Computed properties of La4HfZrGeO12 (R3)

La4HfZrGeO12 was derived from La4Ti3O12 (R-3) by replacing Ti by Zr, then replacing 66.7% of the Zr by Si in an ordered pattern, then replacing Si by Ge, then replacing 50% of the Ge by Hf in an ordered pattern.

r2SCAN: meta-GGA DFT (VASP), gave the structure
HSE06: hybrid DFT (VASP), at the r2SCAN geometry

Computing times, on virtual CPUs of a shared Intel Xeon server
Method | k-points | One run
r2SCAN (VASP) | 5×5×5 | 5.3 min on 12 CPUs
LAK (VASP) | 5×5×5 | 24 min on 4 CPUs
HSE06 (VASP) | 3×3×3 | 13 min on 16 CPUs
One run is the wall time to compute the 19-atom cell from scratch, at fixed geometry with those k-points, plus any analysis of its bands, orbitals and charges, which differs between methods.

The crystal is trigonal (R3). Its primitive cell in POSCAR format:
La4HfZrGeO12
1.0
-2.8456 -4.9287 0
5.6912 0 0
0 3.2858 8.8683
O Zr Hf Ge La
12 1 1 1 4
Direct
0.8251 0.7242 0.3692
0.2683 0.5441 0.3692
0.645 0.101 0.3692
0.185 0.3094 0.6362
0.7606 0.4512 0.6362
0.3268 0.8756 0.6362
0.1544 0.8462 0.8685
0.9852 0.6993 0.1226
0.4233 0.286 0.1226
0.8367 0.1374 0.1226
0.0223 0.3082 0.8685
0.5603 0.7141 0.8685
0.997 0.9985 0.9954
0.8496 0.4248 0.2745
0.1561 0.5781 0.7342
0.2815 0.1407 0.4222
0.7258 0.8629 0.5888
0.5655 0.2828 0.8483
0.4313 0.7156 0.1469

Property | Method and value
Band gap (eV) | r2SCAN gives 4.59, HSE06 gives 5.74
Formation energy (eV/atom) | r2SCAN gives −3.532
Volume per atom (Å³) | r2SCAN gives 13.09

In r2SCAN the gap is indirect; the valence edge is mainly O p.

At 0 K, the machine-learned potential SevenNet-l3i5 finds no imaginary vibration in a supercell of 76 atoms. Its r2SCAN energy of mixing from La4ZrGe2O12 and La4Hf2ZrO12 in the R-3 structure is +10 meV/atom.